Computed properties of NbSnReWS8 (Pmm2)

NbSnReWS8 was built from NbMoRe2S8 (Pmm2; itself made from MoS2 by substitution) by replacing 50% of the Re by W in an ordered pattern, then replacing Mo by Sn.

The geometry is from r2SCAN+D3(BJ) (VASP, 500 eV cutoff) under symmetry constraints. Values from PBE+D3(BJ) (GPAW) and LDA (VASP) follow a separate relaxation.

Computing times, on virtual CPUs of a shared server
Method | k-points | One run
r2SCAN+D3(BJ) (VASP) | 10×3×6 | not given
r2SCAN+D3(BJ) (GPAW) | 10×3×6 | 4 min on 8 CPUs
PBE+D3(BJ) (GPAW) | 10×3×6 | 1.7 min on 8 CPUs
LDA (VASP) | 10×3×6 | not given
r2SCAN+rVV10 (VASP) | 10×3×6 | not given
One run is the wall time to compute the 12-atom cell from scratch, at fixed geometry with those k-points, plus any analysis of its bands, orbitals and charges, which differs between methods.

The density of states is a broadened average over interpolated bands, and can be 20% or more from the value at the Fermi level itself. The formation energy's elemental references include the S8 molecule.

The crystal is orthorhombic (Pmm2). Its primitive cell in POSCAR format:
NbSnReWS8
1.0
0 3.3549 0
0 0 12.066
5.7743 0 0
S Nb Sn W Re
8 1 1 1 1
Direct
0.5 0.3674 0.1502
0.5 0.1197 0.829
0.5 0.6326 0.1502
0.5 0.8803 0.829
0 0.3681 0.6872
0 0.1238 0.3339
0 0.6319 0.6872
0 0.8762 0.3339
0.5 0.5 0.8296
0 0.5 0.3368
0.5 0 0.1702
0 0 0.6627

Method | Formation energy (eV/atom) | Volume per atom (Å³) | Density of states within 0.4 eV of E_F (states/eV per atom)
r2SCAN+D3(BJ) | −0.629 | 19.48 | 0.32
PBE+D3(BJ) | −0.610 | 18.82 | 0.37
LDA | −0.639 | 18.42 | 0.37

It has no band gap in r2SCAN+D3(BJ), and the states at the Fermi level are mainly Nb d and Re d.